Crystal record: ZrHf3Si8 (C222)

This crystal was derived from ZrTi3Si8 (C222; itself made from TiSi2 by substitution) by replacing Ti by Hf.

Method
Structure relaxed by PBEsol in the program VASP. Relaxed separately: the machine-learned potential SevenNet-l3i5.

Computing times, on virtual CPUs of a shared server
Method | k-points | One run
PBEsol (VASP) | 8×8×4 | not given
rSCAN (GPAW) | 8×8×4 | 4.9 min on 8 CPUs
SevenNet-l3i5 | n/a | 1 s on 1 CPU
One run is the wall time to compute the 12-atom cell from scratch, at fixed geometry with those k-points, plus any analysis of its bands, orbitals and charges, which differs between methods.

The density of states is a broadened average over interpolated bands, and can be 20% or more from the value at the Fermi level itself.

Structure
{"space_group": "C222 (No. 21)", "abc_angstrom": [5.022, 8.868, 8.548], "angles": [90, 90, 90], "sites": [["Si", "4i", 0, 0, 0.1563], ["Si", "4k", 0.25, 0.75, 0.0933], ["Si", "4k", 0.25, 0.25, 0.5933], ["Si", "4j", 0, 0.5, 0.3425], ["Hf", "4k", 0.25, 0.25, 0.2492], ["Hf", "2b", 0, 0.5, 0], ["Zr", "2d", 0, 0, 0.5]]}

Properties
Formation energy (eV/atom): PBEsol gives −0.629, SevenNet-l3i5 gives −0.544
Volume per atom (Å³): PBEsol gives 15.86, SevenNet-l3i5 gives 16.22
Bulk modulus (GPa): SevenNet-l3i5 gives 115
Density of states within 0.4 eV of E_F (states/eV per atom): PBEsol gives 0.32

It has no band gap in PBEsol, and the states at the Fermi level are mainly Hf d and Si p.

Stability
At 0 K, SevenNet-l3i5 finds no imaginary vibration in a supercell of 48 atoms.